Relaxed structures: CdSe

In CdSe, every Se atom was replaced by S or Te. Each began in the structure of CdSe, and the atoms and the lattice relaxed within its symmetry.

CdS (P63mc), relaxed in LDA (GPAW):
{"group": "P6_3mc", "cell": {"a": 4.069, "c": 6.632}, "sites": [["Cd", "2b", "1/3", "2/3", 0.9999], ["S", "2b", "1/3", "2/3", 0.3759]]}

CdS (P63mc), held on the lattice of CdSe, relaxed in LDA (GPAW):
{"group": "P6_3mc", "cell": {"a": 4.243, "c": 6.934}, "sites": [["Cd", "2b", "1/3", "2/3", 0.9999], ["S", "2b", "1/3", "2/3", 0.376]]}
